Relaxed structures: InGaSeTe

A second layer was laid on a sheet of InGaSeTe, in different stackings. The atoms and the in-plane lattice relaxed, and the threefold axis kept the layers from sliding.

A sheet of InGaSeTe, relaxed in PBE+D3(BJ) (GPAW):
4
Lattice="4.0463 0 0 -2.0232 3.5042 0 0 0 18.1796" pbc="T T F"
Se 2.023 1.168 6.495
In 0 2.336 7.772
Ga 0 2.336 10.389
Te 2.023 1.168 11.694

A sheet of InGaSeTe, two layers, parallel, Se over Ga, relaxed in PBE+D3(BJ) (GPAW):
8
Lattice="4.0492 0 0 -2.0246 3.5067 0 0 0 26.3246" pbc="T T F"
Se 0 2.338 6.411
In 0 0 7.685
Ga 0 0 10.302
Te 0 2.338 11.603
Se 0 0 14.72
In 2.025 1.169 15.992
Ga 2.025 1.169 18.608
Te 0 0 19.912

A sheet of InGaSeTe, two layers, parallel, Se over Te, relaxed in PBE+D3(BJ) (GPAW):
8
Lattice="4.0428 0 0 -2.0214 3.5012 0 0 0 27.0246" pbc="T T F"
Se 0 2.334 6.36
In 0 0 7.638
Ga 0 0 10.255
Te 0 2.334 11.562
Se 0 2.334 15.461
In 0 0 16.74
Ga 0 0 19.356
Te 0 2.334 20.662

A sheet of InGaSeTe, two layers, parallel, Se over a hollow, relaxed in PBE+D3(BJ) (GPAW):
8
Lattice="4.0505 0 0 -2.0252 3.5078 0 0 0 26.3246" pbc="T T F"
Se 0 2.339 6.413
In 0 0 7.685
Ga 0 0 10.302
Te 0 2.339 11.599
Se 2.025 1.169 14.721
In 0 2.339 15.993
Ga 0 2.339 18.609
Te 2.025 1.169 19.912

A sheet of InGaSeTe, two layers, turned 180°, Se over a hollow, relaxed in PBE+D3(BJ) (GPAW):
8
Lattice="4.054 0 0 -2.027 3.5108 0 0 0 26.3246" pbc="T T F"
Se 0 2.341 6.455
In 0 0 7.725
Ga 0 0 10.343
Te 0 2.341 11.638
Se 2.027 1.17 14.683
In 0 0 15.952
Ga 0 0 18.568
Te 2.027 1.17 19.87
